Computed properties of KLaBr4 (R-3m)

This crystal was modelled from RbLaCl4 (R-3m; itself made from SrCl2 by substitution) by replacing Rb by K, then replacing Cl by Br.

Structure relaxed by PBE in the program Quantum ESPRESSO. Also run on that structure: LAK (VASP). Relaxed separately: the machine-learned potential PET-MAD-S 1.6+D3(BJ).

Computing times, on virtual CPUs of a shared server
Method | k-points | One run
PBE (Quantum ESPRESSO) | 6×6×6 | 2.2 min on 4 CPUs
LAK (VASP) | 6×6×6 | not given
PBE0@PBE (GPAW) | 4×4×4 | not given
PET-MAD-S 1.6+D3(BJ) | n/a | under 1 s on 1 CPU
One run is the wall time to compute the 6-atom cell from scratch, at fixed geometry with those k-points, plus any analysis of its bands, orbitals and charges, which differs between methods.

The formation energy's elemental references include the Br2 molecule.

data_KLaBr4
_symmetry_space_group_name_H-M 'R-3m'
_symmetry_Int_Tables_number 166
_cell_length_a 5.359
_cell_length_b 5.359
_cell_length_c 26.304
_cell_angle_alpha 90
_cell_angle_beta 90
_cell_angle_gamma 120
loop_
_atom_site_label
_atom_site_fract_x
_atom_site_fract_y
_atom_site_fract_z
Br1 0 0 0.1388
Br2 0 0 0.3885
K1 0 0 0
La1 0 0 0.5

K has 8 Br at 3.42 to 3.65 Å; La has 8 Br at 2.93 to 3.18 Å.

Property | PBE | PET-MAD-S 1.6+D3(BJ) | LAK
Band gap (eV) | 3.40 | n/a | 4.07
Formation energy (eV/atom) | −2.018 | −2.381 | n/a
Volume per atom (Å³) | 36.35 | 34.58 | n/a
Bulk modulus (GPa) | n/a | 22 | n/a

In PBE the gap is direct; the valence edge is mainly Br p; the conduction edge is mainly La f.

At 0 K, PET-MAD-S 1.6+D3(BJ) finds no imaginary vibration in a supercell of 48 atoms.